Relaxed structures: Hf2Sn2PtSe10

The amount of As in a sheet of Hf2Sn2PtSe10 was varied, by putting it in place of one Se atom (site 3 of 10) in cells of 30 and 15 atoms. In each cell the atoms and the in-plane lattice relaxed.

A sheet of Hf2Sn2PtSe10, relaxed in r2SCAN:
15
Lattice="16.3223 0.0035 0 -0.4399 3.7604 0 0 0 16.3745" pbc="T T F"
Se 8.626 1.009 6.538
Se 5.09 2.501 6.591
Se 11.746 3.28 6.592
Se 1.929 0.226 6.693
Se 15.143 1.772 6.683
Hf 9.567 3.025 8.031
Sn 6.45 0.755 8.184
Hf 13.01 1.522 8.218
Sn 2.947 2.251 8.186
Pt 15.8 3.754 8.152
Se 0.619 1.978 9.536
Se 10.743 1.257 9.653
Se 7.365 2.768 9.686
Se 4.233 0.495 9.78
Se 13.791 3.519 9.773

A sheet of Hf2Sn2PtSe10, relaxed in PBEsol:
15
Lattice="16.0319 -0.0115 0 -0.4355 3.723 0 0 0 16.3745" pbc="T T F"
Se 8.492 0.993 6.517
Se 14.864 1.739 6.638
Se 4.989 2.471 6.58
Se 11.596 3.243 6.581
Se 1.853 0.217 6.69
Hf 9.446 2.992 8.006
Pt 15.446 3.694 8.149
Sn 6.353 0.743 8.186
Hf 12.828 1.501 8.237
Sn 2.881 2.224 8.192
Se 0.547 1.951 9.535
Se 10.551 1.234 9.655
Se 7.271 2.738 9.688
Se 4.143 0.485 9.801
Se 13.512 3.468 9.842

As substituting for Se (site 3 of 10) in a sheet of Hf2Sn2PtSe10, 5% As, spin-polarized, relaxed in r2SCAN:
30
Lattice="16.2798 0.0149 0 -0.8723 7.4962 0 0 0 16.3745" pbc="T T F"
Se 8.604 0.995 6.391
Se 8.163 4.781 6.39
Se 11.787 3.283 6.507
Se 11.321 7.025 6.538
Se 5.001 2.499 6.589
Se 15.131 1.784 6.703
Se 14.691 5.523 6.703
Se 4.682 6.263 6.713
Se 1.937 0.22 6.771
Se 1.509 3.981 6.77
Hf 9.53 3.02 7.809
Hf 9.063 6.765 7.898
Sn 6.449 0.826 8.241
Hf 12.96 1.504 8.184
Pt 15.756 3.753 8.195
Sn 6.025 4.454 8.238
Hf 12.523 5.264 8.19
Pt 15.309 7.496 8.195
Sn 2.949 2.248 8.276
Sn 2.511 5.996 8.302
Se 10.655 1.289 9.535
Se 10.225 4.969 9.535
Se 0.595 1.964 9.594
Se 0.15 5.713 9.602
As 7.446 2.784 9.74
Se 7.015 6.531 9.675
Se 13.715 3.5 9.767
Se 13.267 7.25 9.779
Se 4.211 0.503 9.88
Se 3.775 4.245 9.881

As substituting for Se (site 3 of 10) in a sheet of Hf2Sn2PtSe10, 5% As, spin-polarized, relaxed in PBEsol (doubtful):
30
Lattice="15.9674 0.0476 0 -0.8405 7.4127 0 0 0 16.3745" pbc="T T F"
Se 8.438 1.007 6.374
Se 8.035 4.764 6.35
Se 11.621 3.276 6.497
Se 11.166 6.981 6.527
Se 4.901 2.475 6.575
Se 14.837 1.809 6.658
Se 14.413 5.517 6.656
Se 4.608 6.21 6.711
Se 1.88 0.222 6.767
Se 1.453 3.937 6.767
Hf 9.375 3.004 7.787
Hf 8.948 6.707 7.872
Hf 12.757 1.513 8.193
Pt 15.39 3.752 8.189
Sn 5.949 4.407 8.229
Hf 12.339 5.211 8.196
Pt 14.974 7.454 8.187
Sn 6.329 0.835 8.277
Sn 2.888 2.231 8.288
Sn 2.469 5.932 8.31
Se 10.446 1.297 9.536
Se 10.034 4.939 9.532
Se 0.535 1.948 9.595
Se 0.112 5.65 9.603
As 7.379 2.771 9.746
Se 6.935 6.459 9.682
Se 13.425 3.475 9.832
Se 13.002 7.181 9.828
Se 4.105 0.494 9.919
Se 3.712 4.2 9.909

As substituting for Se (site 3 of 10) in a sheet of Hf2Sn2PtSe10, 10% As, relaxed in r2SCAN:
15
Lattice="16.1896 0.0034 0 -0.4364 3.73 0 0 0 16.3745" pbc="T T F"
Se 8.509 0.995 6.227
Se 11.756 3.266 6.422
Se 15.07 1.763 6.736
Se 5.009 2.477 6.73
Se 1.954 0.229 6.881
Hf 9.439 2.995 7.633
Hf 12.85 1.503 8.136
Sn 6.45 0.755 8.296
Pt 15.641 3.72 8.255
Sn 2.939 2.234 8.422
Se 10.497 1.228 9.4
Se 0.542 1.954 9.686
As 7.594 2.779 9.714
Se 13.54 3.475 9.766
Se 4.235 0.495 9.993

As substituting for Se (site 3 of 10) in a sheet of Hf2Sn2PtSe10, 10% As, relaxed in PBEsol:
15
Lattice="15.8682 -0.0136 0 -0.4316 3.6894 0 0 0 16.3745" pbc="T T F"
Se 8.318 0.973 6.172
Se 11.575 3.224 6.381
Se 14.782 1.729 6.708
Se 4.894 2.442 6.744
Se 1.903 0.223 6.916
Hf 9.278 2.955 7.551
Hf 12.617 1.476 8.127
Sn 6.348 0.743 8.314
Pt 15.265 3.656 8.269
Sn 2.879 2.207 8.477
Se 10.248 1.199 9.362
Se 0.461 1.924 9.712
As 7.541 2.752 9.701
Se 13.203 3.414 9.807
Se 4.18 0.489 10.055
